Relaxed structures: Bi3SbS3Te3

One point defect at a time was put into a sheet of Bi3SbS3Te3: S vacancy (next to 5 Bi and 1 Sb); S vacancy (next to 4 Bi and 2 Sb). The perfect cell has 20 atoms. Its lattice was held, and the atoms relaxed.

A neutral S vacancy (next to 5 Bi and 1 Sb) in a sheet of Bi3SbS3Te3, 20-atom cell, relaxed in PBE (VASP):
19
Lattice="0 -8.3785 0 7.2683 4.1892 0 0 0 20.1544" pbc="T T F"
Te 2.401 0 6.545
Te 6.049 -2.078 6.569
Te 6.049 2.078 6.569
Te 2.459 -4.189 6.667
Bi 1.19 -6.304 8.405
Bi 1.19 -2.075 8.405
Bi 4.858 0 8.351
Bi 4.93 -4.189 8.515
S 7.268 0 10.1
S 3.599 -6.107 10.194
S 3.599 -2.272 10.194
Sb 2.473 -4.189 11.775
Bi 6.157 -2.189 11.854
Sb 2.261 0 11.911
Bi 6.157 2.189 11.854
S 1.241 -6.44 13.212
S 1.241 -1.938 13.212
Te 4.771 0 13.543
Te 4.788 -4.189 13.676

A neutral S vacancy (next to 4 Bi and 2 Sb) in a sheet of Bi3SbS3Te3, 20-atom cell, relaxed in PBE (VASP):
19
Lattice="0 -8.3785 0 7.2683 4.1892 0 0 0 20.1544" pbc="T T F"
Te 2.407 -4.18 6.547
Te 2.42 0.021 6.581
Te 6.057 2.116 6.556
Te 6.036 -2.027 6.697
Bi 4.84 -4.16 8.385
Bi 1.182 -2.09 8.355
Bi 1.231 -6.3 8.459
Bi 4.77 0.061 8.539
S 7.237 -4.145 10.108
S 3.726 -2.032 10.144
S 7.216 -0.016 10.137
Sb 2.514 0.317 11.683
Bi 5.996 -2.121 11.873
Sb 2.297 -4.219 11.974
Bi 6.131 2.012 12.013
S 1.342 -6.274 13.159
S 1.189 -2.423 13.289
Te 4.738 -4.208 13.722
Te 4.667 0.019 13.664
